Computed properties of Cu2HgO4 (I41/amd)

Cu2HgO4 was derived from Cu2ZnO4 (I41/amd) by replacing Zn by Hg.

How was it computed?
The geometry is from LDA (VASP, 520 eV cutoff) under symmetry constraints. Single-point runs followed with PBE+U (Quantum ESPRESSO; U = 6.5 eV on Cu 3d and 7 eV on Zn 3d with atomic projectors). Values from the machine-learned potential SevenNet-0 follow a separate relaxation.

Computing times, on virtual CPUs of a shared server
Method | k-points | One run
LDA (VASP) | 9×9×9 | not given
PBE+U (Quantum ESPRESSO) | 9×9×9 | 3.6 min on 12 CPUs
SevenNet-0 | n/a | under 1 s on 1 CPU
One run is the wall time to compute the 14-atom cell from scratch, at fixed geometry with those k-points, plus any analysis of its bands, orbitals and charges, which differs between methods.

Spin-orbit coupling is left out of the properties listed below, though the crystal holds Hg.

What does the calculation predict?
Property | LDA | PBE+U | SevenNet-0
Band gap (eV) | 0.28 | 0.80 | n/a
Formation energy (eV/atom) | −0.665 | n/a | −0.430
Volume per atom (Å³) | 11.78 | n/a | 12.68
Bulk modulus (GPa) | n/a | n/a | 49

In GPAW, LDA gives a formation energy of −0.602 eV/atom.

What is known of its stability?
At 0 K, SevenNet-0 finds no imaginary vibration at the zone centre.

Where are the atoms?
The crystal is tetragonal (I41/amd). Its primitive cell in extended XYZ format, in Å:
14
Lattice="-2.7171 2.7171 5.5836 2.7171 -2.7171 5.5836 2.7171 2.7171 -5.5836" pbc="T T T"
O 2.717 1.514 -1.192
O 1.514 2.717 1.192
O 1.203 0 6.776
O 2.717 1.203 3.984
O 2.717 -1.203 3.984
O 3.92 0 1.6
O 0 1.203 4.392
O 1.514 0 1.6
Cu 1.359 0 4.188
Cu 0 1.359 6.98
Cu 1.359 2.717 -1.396
Cu 2.717 1.359 1.396
Hg 0 0 0
Hg 0 2.717 2.792

Cu has 4 O at 1.83 Å; Hg has 4 O at 2.20 Å.